Relaxed structures from a DFT study of Mg on Hf's site in HfO2 (P21/c)

They can include metastable forms and reference structures, such as a clean host or a free molecule. Learned potentials proposed many of the starting structures, and made any amorphous part.

A periodic cell (Hf23MgO48, charge +1, atomic moments summing to 0.9 μB), relaxed in r2SCAN:
72
Lattice="5.9776 -5.1817 -5.2301 5.9776 5.1817 -5.2301 3.3847 0 10.4407" pbc="T T T"
O 8.44 0.833 -7.018
Hf 10.166 -0.236 -6.748
Hf 7.27 2.384 -6.315
O 8.946 -1.841 -5.888
O 10.812 1.256 -5.319
O 6.162 3.853 -5.169
O 6.264 -1.288 -5.125
O 11.327 -1.246 -5.109
O 8.025 1.716 -4.416
Hf 9.873 -2.343 -4.08
Hf 9.71 2.819 -4.135
Hf 6.846 0.21 -3.719
Hf 12.008 0.235 -3.723
O 7.972 -3.449 -3.52
O 8.597 -0.872 -3.414
O 5.291 1.307 -2.737
O 10.434 1.343 -2.734
O 5.286 -3.876 -2.639
O 5.776 -1.317 -2.528
O 10.91 -1.319 -2.509
O 5.721 3.809 -2.478
O 7.924 -3.857 -2.139
O 12.804 0.949 -1.904
O 2.462 0.874 -1.769
O 7.633 0.914 -1.844
Hf 4.174 -0.2 -1.546
Hf 9.334 -0.179 -1.535
Hf 14.478 -0.224 -1.532
Hf 6.296 -2.753 -1.107
Hf 6.426 2.384 -1.124
O 3.026 -1.727 -0.796
O 8.077 -1.648 -0.826
O 8.107 3.588 -0.82
O 4.85 1.268 -0.115
O 10.006 1.277 -0.137
O 5.342 -1.265 0.088
O 10.431 -1.261 0.085
O 7.261 -3.617 0.557
O 7.209 1.706 0.744
O 12.36 1.649 0.762
Hf 8.886 -2.401 0.996
Hf 8.899 2.825 1.061
Mg 0.759 -0.019 1.488
Hf 6.049 0.219 1.483
Hf 11.117 0.22 1.508
O 7.688 -0.953 1.791
O 2.606 -0.846 1.837
O 7.701 4.264 1.835
O 12.763 -0.946 1.867
O 9.549 -3.851 2.408
O 4.53 1.335 2.473
O 9.543 1.338 2.462
O 4.962 -1.33 2.718
O 10.001 -1.335 2.669
O 10.04 3.852 2.691
O 6.798 0.895 3.369
Hf 3.46 -0.252 3.639
Hf 8.456 -0.218 3.686
Hf 10.595 -2.756 3.987
Hf 5.62 -2.817 4.133
Hf 5.607 2.374 4.132
O 7.31 -1.707 4.445
O 7.228 3.541 4.452
O 4.021 1.247 5.046
O 9.241 -3.889 5.063
O 9.105 1.219 5.095
O 4.505 -1.267 5.31
O 6.327 1.688 6.001
Hf 8.096 -2.435 6.313
Hf 8.031 2.815 6.307
Hf 5.157 0.191 6.721
O 6.85 -0.915 7.033

A periodic cell (Hf23MgO48, charge +1, net moment 1 μB), relaxed in HSE06:
72
Lattice="5.9776 -5.1817 -5.2301 5.9776 5.1817 -5.2301 3.3847 0 10.4407" pbc="T T T"
O 8.434 0.855 -6.978
Hf 10.155 -0.252 -6.757
Hf 7.273 2.411 -6.266
O 8.99 -1.762 -5.932
O 10.856 1.233 -5.317
O 6.239 -1.296 -5.112
O 11.394 -1.238 -5.114
O 6.149 3.876 -5.111
O 8.287 -3.687 -4.411
O 8.036 1.822 -4.308
Hf 9.882 2.651 -4.242
Hf 9.948 -2.3 -4.117
Hf 6.887 0.179 -3.697
Hf 12.073 0.211 -3.669
Mg 6.452 -5.078 -3.636
O 8.617 -0.928 -3.42
O 5.172 -3.845 -2.667
O 5.325 1.273 -2.731
O 10.473 1.306 -2.722
O 5.829 -1.36 -2.524
O 10.963 -1.317 -2.494
O 5.705 3.775 -2.476
O 7.603 -4.388 -1.892
O 7.631 0.822 -1.802
O 2.525 0.888 -1.793
O 12.78 0.908 -1.813
Hf 4.247 -0.23 -1.523
Hf 9.346 -0.237 -1.521
Hf 14.485 -0.223 -1.487
Hf 6.478 -2.868 -1.163
Hf 6.471 2.355 -1.124
O 8.185 3.46 -0.888
O 8.192 -1.772 -0.839
O 3.031 -1.696 -0.718
O 4.9 1.262 -0.111
O 9.978 1.256 -0.124
O 5.4 -1.284 0.077
O 10.458 -1.255 0.124
O 7.202 -3.487 0.752
O 7.181 1.73 0.799
O 12.284 1.695 0.769
Hf 8.885 -2.37 1.076
O 2.444 0.205 1.053
Hf 8.91 2.79 1.074
Hf 5.992 0.218 1.504
Hf 11.108 0.224 1.537
O 7.674 -0.901 1.812
O 12.782 -0.915 1.838
O 7.775 4.303 1.819
O 9.568 -3.85 2.485
O 9.528 1.336 2.493
O 4.441 1.37 2.526
O 4.613 -1.3 2.606
O 10.001 -1.344 2.721
O 10.061 3.843 2.736
O 6.726 0.849 3.4
Hf 8.446 -0.216 3.705
Hf 3.342 -0.103 3.793
Hf 5.558 -2.81 4.148
Hf 10.634 -2.802 4.068
Hf 5.602 2.377 4.161
O 7.249 -1.694 4.43
O 7.264 3.477 4.434
O 9.171 -3.893 5.103
O 9.143 1.216 5.12
O 4.008 1.258 5.147
O 4.498 -1.249 5.336
O 6.334 1.673 6.012
Hf 8.051 -2.417 6.312
Hf 8.038 2.779 6.321
Hf 5.173 0.19 6.782
O 6.863 -0.924 7.079

A periodic cell (Hf23MgO48), relaxed in HSE06:
72
Lattice="5.9776 -5.1817 -5.2301 5.9776 5.1817 -5.2301 3.3847 0 10.4407" pbc="T T T"
O 8.436 0.824 -7.019
Hf 10.172 -0.235 -6.74
Hf 7.28 2.387 -6.314
O 8.942 -1.846 -5.893
O 10.844 1.247 -5.334
O 6.178 3.882 -5.154
O 6.262 -1.277 -5.127
O 11.301 -1.263 -5.097
O 8.029 1.722 -4.448
Hf 9.728 2.813 -4.151
Hf 4.722 -2.438 -4.125
Hf 9.796 -2.352 -4.052
Hf 6.866 0.223 -3.719
Hf 12 0.224 -3.726
O 7.953 -3.488 -3.593
O 8.62 -0.81 -3.424
O 5.264 -3.873 -2.65
O 5.291 1.32 -2.732
O 10.448 1.352 -2.735
O 5.786 -1.314 -2.529
O 10.895 -1.325 -2.498
O 5.734 3.826 -2.478
O 7.878 -3.942 -2.199
O 7.632 0.946 -1.852
O 12.801 0.954 -1.904
O 2.458 0.865 -1.766
Hf 4.186 -0.207 -1.544
Hf 9.316 -0.179 -1.535
Hf 14.478 -0.216 -1.526
Hf 6.357 -2.777 -1.143
Hf 6.413 2.39 -1.105
O 3.043 -1.74 -0.821
O 8.09 -1.636 -0.812
O 8.082 3.606 -0.78
O 4.846 1.258 -0.11
O 10.002 1.28 -0.136
O 5.356 -1.274 0.081
O 10.44 -1.254 0.093
O 7.273 -3.631 0.558
O 7.213 1.694 0.746
O 12.356 1.652 0.762
Hf 8.877 -2.39 0.987
Hf 8.892 2.833 1.06
Mg 0.826 -0.014 1.519
Hf 6.037 0.215 1.485
Hf 11.117 0.222 1.512
O 7.684 -0.953 1.816
O 2.622 -0.919 1.843
O 12.763 -0.948 1.875
O 7.688 4.252 1.86
O 9.553 -3.851 2.409
O 4.528 1.332 2.48
O 9.545 1.34 2.466
O 4.966 -1.32 2.726
O 10.001 -1.339 2.673
O 10.037 3.856 2.691
O 6.802 0.905 3.371
Hf 3.411 -0.25 3.615
Hf 8.456 -0.217 3.69
Hf 10.595 -2.764 3.998
Hf 5.615 -2.809 4.135
Hf 5.6 2.372 4.136
O 7.305 -1.701 4.454
O 7.234 3.548 4.467
O 4.027 1.251 5.049
O 9.214 -3.878 5.051
O 9.104 1.236 5.098
O 4.495 -1.267 5.308
O 6.332 1.695 6.007
Hf 8.043 2.828 6.31
Hf 5.158 0.194 6.715
O 6.856 -0.908 7.03

A periodic cell (Hf23MgO48, charge -2), relaxed in HSE06:
72
Lattice="5.9776 -5.1817 -5.2301 5.9776 5.1817 -5.2301 3.3847 0 10.4407" pbc="T T T"
O 8.457 0.862 -7.027
Hf 10.229 -0.2 -6.785
Hf 7.312 -2.843 -6.28
Hf 7.288 2.404 -6.301
O 9.026 -1.714 -6.052
O 10.86 1.24 -5.334
O 6.2 3.92 -5.155
O 11.334 -1.262 -5.109
O 6.223 -1.243 -5.111
O 8.028 -3.437 -4.442
O 8.037 1.727 -4.423
Hf 9.704 -2.399 -4.167
Hf 9.755 2.834 -4.136
Hf 6.866 0.219 -3.709
Hf 11.972 0.212 -3.703
O 8.594 -0.851 -3.422
O 5.257 -3.837 -2.697
O 5.302 1.313 -2.747
O 10.402 1.344 -2.729
O 5.814 -1.34 -2.505
O 10.889 -1.326 -2.493
O 5.74 3.798 -2.482
O 7.634 -4.298 -1.754
O 2.515 0.857 -1.826
O 7.607 0.873 -1.809
O 12.711 0.865 -1.814
Hf 4.228 -0.233 -1.544
Hf 9.325 -0.215 -1.529
Hf 14.468 -0.199 -1.516
Hf 6.443 -2.851 -1.118
Hf 6.418 2.386 -1.1
O 3.056 -1.736 -0.821
O 8.159 -1.717 -0.807
O 8.152 3.448 -0.805
O 4.871 1.252 -0.134
O 9.976 1.258 -0.119
O 5.354 -1.25 0.104
O 10.465 -1.25 0.114
O 7.169 -3.444 0.827
O 7.176 1.725 0.806
O 12.28 1.731 0.801
Hf 8.901 -2.382 1.077
Hf 8.893 2.82 1.077
Hf 6.002 0.214 1.518
Hf 11.115 0.223 1.531
Mg 0.957 0.176 1.568
O 2.666 -0.889 1.821
O 7.735 -0.859 1.794
O 12.82 -0.861 1.778
O 7.722 4.317 1.803
O 9.572 -3.865 2.456
O 4.452 1.339 2.483
O 9.538 1.348 2.492
O 4.979 -1.335 2.725
O 10.024 -1.343 2.723
O 10.047 3.853 2.697
O 6.758 0.879 3.407
Hf 3.311 -0.213 3.655
Hf 8.469 -0.225 3.698
Hf 5.58 -2.799 4.136
Hf 5.579 2.378 4.131
O 7.282 -1.707 4.412
O 7.271 3.484 4.41
O 9.043 -3.857 5.016
O 4.023 1.266 5.096
O 9.116 1.253 5.096
O 4.483 -1.254 5.327
O 6.34 1.726 6.013
Hf 8.082 -2.437 6.307
Hf 8.073 2.854 6.297
Hf 5.169 0.215 6.722
O 6.88 -0.888 7.013

A periodic cell (Hf23MgO48, charge +2), relaxed in HSE06:
72
Lattice="5.9776 -5.1817 -5.2301 5.9776 5.1817 -5.2301 3.3847 0 10.4407" pbc="T T T"
O 8.444 0.828 -7.027
Hf 10.16 -0.252 -6.762
Hf 7.266 2.369 -6.319
O 8.969 -1.846 -5.889
O 10.735 1.266 -5.268
O 6.139 3.822 -5.186
O 6.27 -1.308 -5.125
O 11.376 -1.218 -5.145
O 7.974 1.749 -4.37
Hf 9.975 -2.32 -4.134
Hf 9.629 2.868 -4.096
Hf 6.838 0.182 -3.722
Hf 12.012 0.249 -3.707
O 7.962 -3.149 -3.36
O 8.619 -0.902 -3.428
O 5.3 1.28 -2.745
O 10.42 1.346 -2.705
O 5.355 -3.921 -2.604
O 5.75 -1.339 -2.519
O 10.946 -1.302 -2.528
O 5.714 3.778 -2.502
O 7.998 -3.461 -2.137
O 12.826 0.968 -1.92
O 7.626 0.837 -1.817
O 2.467 0.878 -1.784
Hf 4.162 -0.192 -1.551
Hf 9.367 -0.175 -1.561
Hf 14.478 -0.238 -1.535
Hf 6.459 2.373 -1.151
Hf 6.162 -2.748 -1.035
O 8.097 -1.793 -0.94
O 3.016 -1.728 -0.775
O 8.142 3.561 -0.837
O 4.866 1.286 -0.132
O 10.02 1.257 -0.126
O 10.389 -1.283 0.063
O 5.301 -1.246 0.108
O 7.245 -3.633 0.52
O 7.197 1.722 0.746
O 12.389 1.613 0.754
Hf 8.891 -2.449 1.009
Hf 8.897 2.817 1.064
Mg 0.689 -0.075 1.45
Hf 6.05 0.229 1.479
Hf 11.112 0.203 1.504
O 7.69 -0.964 1.722
O 7.713 4.269 1.836
O 12.753 -0.974 1.872
O 2.573 -0.696 1.865
O 9.548 -3.86 2.419
O 9.542 1.326 2.462
O 4.523 1.352 2.466
O 4.94 -1.336 2.726
O 9.992 -1.348 2.658
O 10.04 3.841 2.692
O 6.787 0.87 3.359
Hf 3.491 -0.264 3.662
Hf 8.457 -0.226 3.673
Hf 10.613 -2.754 3.986
Hf 5.625 -2.829 4.147
Hf 5.608 2.369 4.127
O 7.328 -1.724 4.447
O 7.212 3.543 4.454
O 9.321 -3.92 5.112
O 4.013 1.226 5.051
O 9.102 1.189 5.087
O 4.519 -1.285 5.311
O 6.318 1.667 5.984
Hf 8.102 -2.446 6.31
Hf 8.02 2.782 6.3
Hf 5.162 0.17 6.724
O 6.846 -0.938 7.038

A periodic cell (Hf23MgO48, charge -1, net moment 1 μB), relaxed in HSE06:
72
Lattice="5.9776 -5.1817 -5.2301 5.9776 5.1817 -5.2301 3.3847 0 10.4407" pbc="T T T"
O 8.446 0.86 -7.025
Hf 10.204 -0.195 -6.783
Hf 7.287 2.405 -6.297
O 9.019 -1.729 -6.003
O 10.859 1.247 -5.335
O 6.252 -1.27 -5.113
O 11.36 -1.243 -5.109
O 6.191 3.916 -5.137
O 8.069 -3.546 -4.409
O 8.046 1.716 -4.416
Hf 9.854 -2.328 -4.149
Hf 9.758 2.834 -4.143
Hf 6.863 0.212 -3.712
Hf 12.003 0.249 -3.697
O 8.57 -0.938 -3.419
O 5.249 -3.847 -2.704
O 5.308 1.308 -2.741
O 10.408 1.341 -2.73
O 5.806 -1.341 -2.515
O 10.91 -1.311 -2.507
O 5.732 3.797 -2.476
O 7.635 -4.272 -1.805
O 2.499 0.869 -1.766
O 7.621 0.868 -1.828
O 12.732 0.894 -1.819
Hf 4.227 -0.233 -1.538
Hf 9.332 -0.212 -1.527
Hf 14.473 -0.196 -1.506
Hf 6.435 -2.842 -1.127
Hf 6.437 2.374 -1.113
O 3.057 -1.742 -0.82
O 8.154 -1.703 -0.812
O 8.152 3.464 -0.822
O 4.857 1.27 -0.124
O 9.974 1.267 -0.123
O 5.355 -1.239 0.097
O 10.466 -1.238 0.101
O 7.182 -3.44 0.799
O 7.173 1.732 0.793
O 12.285 1.731 0.792
Hf 8.898 -2.368 1.051
Hf 8.892 2.827 1.076
Hf 6.011 0.215 1.514
Hf 11.114 0.238 1.524
Mg 0.885 0.075 1.632
O 2.654 -0.864 1.794
O 7.733 -0.856 1.797
O 12.804 -0.873 1.799
O 7.73 4.325 1.812
O 9.577 -3.843 2.449
O 4.463 1.361 2.479
O 9.537 1.355 2.49
O 4.959 -1.324 2.719
O 10.02 -1.329 2.707
O 10.046 3.863 2.709
O 6.76 0.888 3.403
Hf 3.315 -0.194 3.647
Hf 8.459 -0.211 3.696
Hf 5.577 -2.787 4.136
Hf 10.655 -2.793 4.075
Hf 5.587 2.38 4.143
O 7.282 -1.691 4.423
O 7.27 3.496 4.424
O 9.091 -3.835 5.015
O 9.117 1.243 5.106
O 4.022 1.271 5.091
O 4.481 -1.246 5.331
O 6.329 1.722 6.025
Hf 8.072 -2.432 6.307
Hf 8.059 2.847 6.306
Hf 5.161 0.207 6.729
O 6.873 -0.878 7.028

A periodic cell (Hf23MgO48, charge +1, net moment 1 μB), relaxed in DD-RSH-CAM:
72
Lattice="5.9776 -5.1817 -5.2301 5.9776 5.1817 -5.2301 3.3847 0 10.4407" pbc="T T T"
O 8.444 0.869 -6.997
Hf 10.151 -0.248 -6.759
Hf 7.279 2.411 -6.263
O 8.985 -1.748 -5.927
O 10.87 1.233 -5.324
O 6.225 -1.298 -5.11
O 11.38 -1.244 -5.11
O 6.139 3.873 -5.106
O 8.266 -3.657 -4.422
O 8.05 1.795 -4.333
Hf 9.891 2.639 -4.247
Hf 9.939 -2.299 -4.117
Hf 6.889 0.176 -3.697
Hf 12.076 0.203 -3.668
Mg 6.439 -5.08 -3.637
O 8.613 -0.929 -3.405
O 5.187 -3.851 -2.673
O 5.337 1.272 -2.731
O 10.49 1.305 -2.721
O 5.824 -1.363 -2.524
O 10.95 -1.318 -2.491
O 5.698 3.778 -2.475
O 7.61 -4.383 -1.901
O 7.639 0.836 -1.816
O 2.534 0.894 -1.806
O 12.787 0.915 -1.827
Hf 4.248 -0.232 -1.525
Hf 9.343 -0.234 -1.521
Hf 14.48 -0.222 -1.485
Hf 6.485 -2.87 -1.162
Hf 6.474 2.359 -1.121
O 8.178 3.472 -0.869
O 8.187 -1.762 -0.826
O 3.026 -1.682 -0.697
O 4.909 1.261 -0.112
O 9.989 1.257 -0.125
O 5.393 -1.287 0.079
O 10.447 -1.257 0.127
O 7.216 -3.51 0.736
O 7.19 1.716 0.784
O 12.291 1.68 0.756
O 2.415 0.26 1.046
Hf 8.883 -2.377 1.08
Hf 8.908 2.787 1.076
Hf 5.998 0.216 1.502
Hf 11.112 0.218 1.539
O 7.667 -0.918 1.825
O 12.78 -0.923 1.848
O 7.767 4.287 1.836
O 9.583 -3.853 2.487
O 9.537 1.333 2.487
O 4.453 1.368 2.52
O 4.591 -1.295 2.6
O 9.992 -1.344 2.725
O 10.053 3.846 2.746
O 6.734 0.862 3.386
Hf 8.444 -0.214 3.702
Hf 3.341 -0.1 3.802
Hf 10.638 -2.802 4.07
Hf 5.566 -2.813 4.153
Hf 5.604 2.379 4.163
O 7.242 -1.682 4.445
O 7.259 3.485 4.448
O 9.17 -3.892 5.098
O 9.153 1.22 5.117
O 4.019 1.261 5.143
O 4.49 -1.256 5.341
O 6.341 1.66 5.999
Hf 8.048 -2.421 6.311
Hf 8.033 2.776 6.322
Hf 5.176 0.185 6.783
O 6.857 -0.937 7.095

A periodic cell (Hf23MgO48), relaxed in DD-RSH-CAM:
72
Lattice="5.9776 -5.1817 -5.2301 5.9776 5.1817 -5.2301 3.3847 0 10.4407" pbc="T T T"
O 8.448 0.839 -7.036
Hf 10.173 -0.229 -6.744
Hf 7.284 2.39 -6.313
O 8.935 -1.842 -5.882
O 10.854 1.251 -5.338
O 6.249 -1.277 -5.127
O 11.292 -1.261 -5.092
O 6.169 3.88 -5.148
O 8.039 1.706 -4.463
Hf 9.725 2.81 -4.152
Hf 4.72 -2.439 -4.128
Hf 9.795 -2.35 -4.051
Hf 6.869 0.22 -3.721
Hf 12.005 0.227 -3.727
O 7.961 -3.515 -3.588
O 8.608 -0.827 -3.405
O 5.301 1.316 -2.738
O 10.456 1.348 -2.739
O 5.274 -3.872 -2.649
O 5.776 -1.314 -2.527
O 10.884 -1.326 -2.497
O 5.723 3.822 -2.472
O 7.88 -3.942 -2.202
O 7.637 0.952 -1.864
O 12.806 0.961 -1.915
O 2.467 0.88 -1.783
Hf 4.183 -0.204 -1.546
Hf 9.313 -0.177 -1.534
Hf 14.474 -0.214 -1.525
Hf 6.361 -2.773 -1.144
Hf 6.418 2.389 -1.106
O 3.034 -1.723 -0.805
O 8.086 -1.63 -0.801
O 8.08 3.607 -0.768
O 4.858 1.259 -0.115
O 10.012 1.282 -0.14
O 5.348 -1.276 0.082
O 10.431 -1.255 0.097
O 7.273 -3.627 0.556
O 12.364 1.642 0.747
O 7.22 1.687 0.735
Hf 8.874 -2.389 0.988
Hf 8.89 2.833 1.062
Mg 0.831 -0.027 1.527
Hf 6.039 0.214 1.484
Hf 11.121 0.222 1.511
O 7.68 -0.956 1.825
O 12.758 -0.956 1.885
O 2.613 -0.943 1.864
O 7.683 4.247 1.87
O 9.565 -3.846 2.404
O 4.534 1.33 2.475
O 9.556 1.341 2.462
O 4.958 -1.316 2.729
O 9.993 -1.334 2.68
O 10.027 3.862 2.696
O 6.807 0.916 3.357
Hf 3.408 -0.251 3.614
Hf 8.451 -0.213 3.69
Hf 10.598 -2.758 3.994
Hf 5.617 -2.808 4.132
Hf 5.601 2.373 4.135
O 7.297 -1.69 4.463
O 7.227 3.555 4.477
O 9.219 -3.871 5.04
O 4.034 1.255 5.044
O 9.115 1.239 5.091
O 4.486 -1.267 5.312
O 6.339 1.683 5.991
Hf 8.037 2.826 6.311
Hf 5.16 0.194 6.715
O 6.848 -0.917 7.043

A periodic cell (Hf23MgO48, charge -2), relaxed in DD-RSH-CAM:
72
Lattice="5.9776 -5.1817 -5.2301 5.9776 5.1817 -5.2301 3.3847 0 10.4407" pbc="T T T"
O 8.463 0.871 -7.041
Hf 10.226 -0.197 -6.788
Hf 7.316 -2.84 -6.281
Hf 7.292 2.406 -6.301
O 9.021 -1.703 -6.04
O 10.87 1.241 -5.337
O 6.19 3.916 -5.154
O 11.326 -1.263 -5.105
O 6.213 -1.245 -5.107
O 8.036 -3.443 -4.456
O 8.043 1.716 -4.436
Hf 9.703 -2.4 -4.167
Hf 9.75 2.832 -4.136
Hf 6.869 0.215 -3.708
Hf 11.977 0.21 -3.702
O 8.588 -0.861 -3.41
O 5.265 -3.837 -2.699
O 5.312 1.31 -2.75
O 10.412 1.342 -2.732
O 5.804 -1.338 -2.501
O 10.881 -1.323 -2.488
O 5.727 3.794 -2.476
O 7.64 -4.287 -1.766
O 2.521 0.866 -1.838
O 7.613 0.882 -1.821
O 12.717 0.875 -1.827
Hf 4.223 -0.231 -1.544
Hf 9.321 -0.212 -1.53
Hf 14.463 -0.196 -1.515
Hf 6.448 -2.85 -1.118
Hf 6.423 2.389 -1.099
O 3.051 -1.728 -0.809
O 8.153 -1.707 -0.796
O 8.146 3.457 -0.792
O 4.881 1.253 -0.137
O 9.986 1.26 -0.123
O 5.343 -1.252 0.109
O 10.455 -1.251 0.117
O 7.175 -3.454 0.815
O 7.182 1.714 0.794
O 12.286 1.721 0.788
Hf 8.897 -2.384 1.076
Hf 8.889 2.817 1.076
Hf 6.006 0.211 1.519
Hf 11.119 0.22 1.531
Mg 0.964 0.174 1.569
O 2.661 -0.9 1.833
O 7.729 -0.868 1.807
O 12.814 -0.87 1.79
O 7.716 4.308 1.816
O 9.581 -3.866 2.452
O 4.462 1.338 2.479
O 9.548 1.346 2.488
O 4.969 -1.334 2.729
O 10.014 -1.34 2.726
O 10.036 3.855 2.7
O 6.764 0.888 3.396
Hf 3.305 -0.21 3.653
Hf 8.465 -0.223 3.698
Hf 5.584 -2.796 4.136
Hf 5.582 2.381 4.132
O 7.277 -1.697 4.424
O 7.264 3.493 4.422
O 9.051 -3.851 5.009
O 4.033 1.267 5.093
O 9.126 1.254 5.093
O 4.474 -1.256 5.331
O 6.346 1.716 6.001
Hf 8.079 -2.441 6.306
Hf 8.069 2.852 6.298
Hf 5.172 0.213 6.723
O 6.874 -0.897 7.025

A periodic cell (Hf23MgO48, charge -1, net moment 1 μB), relaxed in DD-RSH-CAM:
72
Lattice="5.9776 -5.1817 -5.2301 5.9776 5.1817 -5.2301 3.3847 0 10.4407" pbc="T T T"
O 8.455 0.874 -7.051
Hf 10.199 -0.194 -6.785
Hf 7.289 2.402 -6.297
O 9.012 -1.712 -5.991
O 10.876 1.242 -5.345
O 6.247 -1.274 -5.112
O 11.352 -1.25 -5.098
O 6.179 3.91 -5.13
O 8.074 -3.565 -4.435
O 8.057 1.69 -4.442
Hf 9.855 -2.324 -4.147
Hf 9.752 2.826 -4.142
Hf 6.871 0.203 -3.715
Hf 12.01 0.248 -3.699
O 8.56 -0.958 -3.398
O 5.256 -3.854 -2.712
O 5.32 1.297 -2.746
O 10.42 1.338 -2.738
O 5.795 -1.344 -2.511
O 10.902 -1.311 -2.506
O 5.713 3.785 -2.464
O 7.645 -4.263 -1.819
O 2.504 0.879 -1.776
O 7.634 0.882 -1.846
O 12.739 0.905 -1.833
Hf 4.219 -0.232 -1.538
Hf 9.33 -0.211 -1.53
Hf 14.47 -0.195 -1.502
Hf 6.439 -2.847 -1.133
Hf 6.441 2.368 -1.112
O 3.045 -1.732 -0.805
O 8.143 -1.689 -0.795
O 8.137 3.475 -0.795
O 4.862 1.271 -0.129
O 9.985 1.268 -0.13
O 5.339 -1.243 0.102
O 10.457 -1.242 0.1
O 7.193 -3.453 0.785
O 7.179 1.713 0.781
O 12.296 1.717 0.776
Hf 8.894 -2.369 1.048
Hf 8.886 2.823 1.078
Hf 6.006 0.204 1.516
Hf 11.117 0.237 1.516
Mg 0.895 0.036 1.649
O 2.649 -0.906 1.829
O 7.722 -0.87 1.812
O 12.796 -0.887 1.808
O 7.723 4.313 1.829
O 9.59 -3.842 2.44
O 4.472 1.36 2.474
O 9.546 1.352 2.484
O 4.959 -1.322 2.73
O 10.012 -1.325 2.706
O 10.035 3.865 2.716
O 6.767 0.898 3.39
Hf 3.307 -0.2 3.649
Hf 8.452 -0.208 3.694
Hf 5.581 -2.784 4.135
Hf 10.653 -2.787 4.065
Hf 5.587 2.379 4.143
O 7.276 -1.678 4.437
O 7.262 3.503 4.437
O 9.091 -3.824 4.994
O 9.124 1.241 5.1
O 4.031 1.271 5.086
O 4.47 -1.252 5.34
O 6.335 1.708 6.011
Hf 8.074 -2.438 6.304
Hf 8.053 2.836 6.307
Hf 5.162 0.201 6.729
O 6.864 -0.892 7.041

A periodic cell (Hf23MgO48, charge +2), relaxed in DD-RSH-CAM:
72
Lattice="5.9776 -5.1817 -5.2301 5.9776 5.1817 -5.2301 3.3847 0 10.4407" pbc="T T T"
O 8.429 0.827 -7.03
Hf 10.133 -0.279 -6.75
Hf 7.273 2.386 -6.308
O 8.956 -1.865 -5.889
O 10.724 1.246 -5.27
O 6.134 3.851 -5.172
O 6.274 -1.292 -5.12
O 11.34 -1.246 -5.134
O 7.951 1.803 -4.353
Hf 4.73 -2.445 -4.134
Hf 9.878 -2.319 -4.085
Hf 9.624 2.88 -4.098
Hf 6.882 0.181 -3.717
Hf 12.014 0.223 -3.72
O 8.719 -0.711 -3.502
O 7.949 -3.233 -3.385
O 5.32 1.288 -2.735
O 10.443 1.361 -2.696
O 5.326 -3.93 -2.597
O 5.743 -1.347 -2.517
O 10.95 -1.308 -2.525
O 5.701 3.788 -2.492
O 8.053 -3.387 -2.008
O 12.818 0.967 -1.928
O 2.463 0.876 -1.788
O 7.595 0.766 -1.749
Hf 4.173 -0.174 -1.554
Hf 9.414 -0.091 -1.63
Hf 14.468 -0.233 -1.521
O 8.197 -2.15 -1.289
Hf 6.094 -2.786 -1.058
Hf 6.439 2.378 -1.124
O 3.026 -1.719 -0.769
O 8.138 3.551 -0.817
O 4.861 1.279 -0.111
O 10.049 1.281 -0.135
O 10.269 -1.269 0.033
O 5.307 -1.253 0.096
O 7.21 -3.581 0.53
O 12.396 1.618 0.752
O 7.195 1.734 0.757
Hf 8.895 -2.494 1.047
Hf 8.893 2.818 1.063
Mg 0.743 -0.033 1.473
Hf 6.049 0.234 1.478
Hf 11.107 0.208 1.501
O 7.697 -0.964 1.67
O 7.718 4.286 1.835
O 12.728 -0.988 1.881
O 2.581 -0.746 1.912
O 9.554 -3.859 2.426
O 4.531 1.349 2.492
O 9.55 1.323 2.451
O 9.979 -1.357 2.658
O 4.945 -1.33 2.728
O 10.027 3.843 2.701
O 6.799 0.875 3.35
Hf 3.493 -0.27 3.674
Hf 8.469 -0.204 3.67
Hf 10.607 -2.752 3.998
Hf 5.608 2.362 4.13
Hf 5.651 -2.806 4.154
O 7.343 -1.709 4.449
O 7.198 3.553 4.469
O 9.293 -3.9 5.098
O 4.021 1.223 5.077
O 9.114 1.204 5.079
O 4.518 -1.281 5.317
O 6.321 1.672 5.98
Hf 8.033 2.791 6.306
Hf 5.178 0.163 6.731
O 6.85 -0.932 7.043

A periodic cell (Hf23MgO48, charge +2), relaxed in HSE06:
72
Lattice="5.9776 -5.1817 -5.2301 5.9776 5.1817 -5.2301 3.3847 0 10.4407" pbc="T T T"
O 8.418 0.815 -7.012
Hf 10.133 -0.283 -6.745
Hf 7.268 2.383 -6.306
O 8.958 -1.873 -5.894
O 10.711 1.238 -5.265
O 6.146 3.858 -5.173
O 6.285 -1.292 -5.122
O 11.35 -1.247 -5.14
O 7.936 1.817 -4.334
Hf 4.733 -2.444 -4.132
Hf 9.877 -2.325 -4.086
Hf 9.625 2.883 -4.095
Hf 6.878 0.179 -3.716
Hf 12.011 0.22 -3.721
O 8.724 -0.698 -3.52
O 7.935 -3.24 -3.401
O 5.312 1.294 -2.728
O 10.437 1.369 -2.695
O 5.308 -3.928 -2.603
O 5.752 -1.348 -2.519
O 10.953 -1.314 -2.525
O 5.716 3.798 -2.494
O 8.045 -3.397 -2.016
O 12.812 0.953 -1.917
O 2.453 0.861 -1.77
O 7.588 0.743 -1.728
Hf 9.415 -0.091 -1.628
Hf 4.174 -0.177 -1.549
Hf 14.473 -0.234 -1.522
O 8.201 -2.154 -1.289
Hf 6.09 -2.79 -1.054
Hf 6.44 2.38 -1.124
O 3.032 -1.733 -0.782
O 8.141 3.554 -0.829
O 4.855 1.277 -0.108
O 10.036 1.283 -0.132
O 10.28 -1.266 0.033
O 5.31 -1.252 0.096
O 7.209 -3.584 0.529
O 12.39 1.625 0.766
O 7.192 1.744 0.769
Hf 8.897 -2.491 1.043
Hf 8.9 2.821 1.062
Mg 0.752 -0.006 1.465
Hf 6.049 0.235 1.475
Hf 11.104 0.209 1.502
O 7.703 -0.957 1.658
O 7.724 4.295 1.822
O 12.733 -0.981 1.873
O 2.592 -0.734 1.895
O 9.542 -3.86 2.431
O 4.52 1.347 2.494
O 9.539 1.325 2.457
O 9.987 -1.358 2.652
O 4.962 -1.332 2.723
O 10.036 3.841 2.698
O 6.79 0.868 3.364
Hf 3.504 -0.27 3.672
Hf 8.473 -0.206 3.668
Hf 10.605 -2.754 3.998
Hf 5.605 2.365 4.134
Hf 5.653 -2.809 4.154
O 7.353 -1.72 4.435
O 7.207 3.546 4.459
O 9.285 -3.901 5.1
O 4.013 1.221 5.079
O 9.104 1.201 5.089
O 4.532 -1.279 5.312
O 6.314 1.686 5.998
Hf 8.04 2.797 6.31
Hf 5.177 0.166 6.733
O 6.858 -0.924 7.031
